Relaxed structures: CaGe3S4

One point defect at a time was put into CaGe3S4: S vacancy (site 4 of 4); Ca vacancy; H interstitial. The perfect cell has 32 atoms. Its lattice was held, and the atoms relaxed.

A neutral S vacancy (site 4 of 4) in CaGe3S4 (Pm), 32-atom cell, relaxed in rVV10:
31
Lattice="-8.1602 0 0.046 -4.0801 -7.7792 0.023 3.8339 0 11.2998" pbc="T T T"
Ca -8.605 -7.746 0.176
Ca -8.621 -3.884 0.151
Ca -4.57 -3.859 0.2
S -2.495 -1.926 0.309
S -6.583 -5.819 0.357
S -6.612 -1.906 0.443
S -10.684 -5.818 0.461
Ge -6.655 -5.896 2.855
Ge -2.619 -5.777 2.899
Ge -6.562 -1.958 2.913
Ge -2.674 -1.941 2.871
S -4.263 -0.042 2.935
S -4.16 -7.736 2.98
S -8.277 -3.941 2.999
S -4.286 -3.857 3.025
Ge -0.783 -4.076 5.448
Ge -0.725 -0.316 5.39
S 0.772 -2.227 5.899
Ge -4.977 -0.017 5.926
S -7.316 -5.874 6.055
S -3.355 -1.919 6.23
Ge -4.765 -4.01 6.346
Ge -3.551 -6.434 7.132
S -1.624 -7.383 8.289
Ge 0.757 -2.021 8.444
Ge -7.228 -5.753 8.52
S -5.304 -7.461 8.611
Ge -2.861 -1.767 8.6
S -5.59 -3.804 8.666
S -1.271 -3.536 8.694
Ca -0.741 -7.752 11.263

A neutral Ca vacancy in CaGe3S4 (Pm), 32-atom cell, relaxed in rVV10:
31
Lattice="-8.1602 0 0.046 -4.0801 -7.7792 0.023 3.8339 0 11.2998" pbc="T T T"
Ca -4.761 -3.785 0.14
Ca -0.684 0 0.098
Ca -8.841 -3.994 0.163
S -10.953 -5.812 0.316
S -6.873 -1.967 0.293
S -6.75 -5.813 0.385
S -2.67 -1.966 0.362
Ge -2.779 -5.899 2.659
Ge -6.859 -1.88 2.682
Ge -2.771 -1.934 2.728
Ge -6.851 -5.845 2.751
S -0.351 0 2.94
S -8.479 -3.884 3.079
S -4.399 -3.896 3.056
S -4.433 0 3.087
Ge -4.707 0 5.603
Ge -4.715 -3.916 5.701
Ge -0.634 -3.863 5.678
S -3.077 -1.959 5.945
Ge -0.713 0 5.876
S -7.157 -5.821 5.968
S -3.099 -5.843 6.006
S 0.981 -1.936 5.983
Ge -6.934 -5.868 8.486
Ge -2.886 -5.838 8.513
Ge -2.854 -1.911 8.463
Ge 1.194 -1.941 8.49
S -1.201 0 8.457
S -5.339 -3.917 8.603
S -1.258 -3.863 8.58
S 2.81 0 8.577

A neutral H interstitial in CaGe3S4 (Pm), 32-atom cell, relaxed in rVV10:
33
Lattice="-8.1602 0 0.046 -4.0801 -7.7792 0.023 3.8339 0 11.2998" pbc="T T T"
Ca -4.757 -3.889 0.106
Ca -4.757 0 0.106
Ca -0.658 0 0.147
Ca -8.818 -3.89 0.193
S -10.873 -5.829 0.343
S -6.793 -5.84 0.32
S -2.713 -1.945 0.331
S -6.794 -1.945 0.379
Ge -2.81 -5.851 2.83
Ge -2.783 -1.945 2.826
Ge -6.89 -5.818 2.853
Ge -6.914 -1.945 2.884
S -8.603 -7.763 3.009
S -8.629 -3.88 3.023
S -4.523 -3.906 2.986
S -0.469 -0.009 2.977
Ge -4.837 -3.979 5.548
Ge -8.917 -7.69 5.571
Ge -0.719 -3.872 5.695
Ge -0.719 -0.018 5.695
S -7.195 -5.82 5.904
S -3.115 -5.848 5.881
S -3.155 -1.945 5.92
S 0.957 -1.945 5.892
Ge -3.677 -1.945 8.204
Ge -3.117 -5.896 8.443
Ge 0.899 -1.945 8.423
Ge -7.197 -5.773 8.466
S -4.757 -7.746 8.606
S -4.855 -3.927 8.634
S -0.677 -3.923 8.583
S -8.935 -7.741 8.658
H -2.312 -1.945 8.948
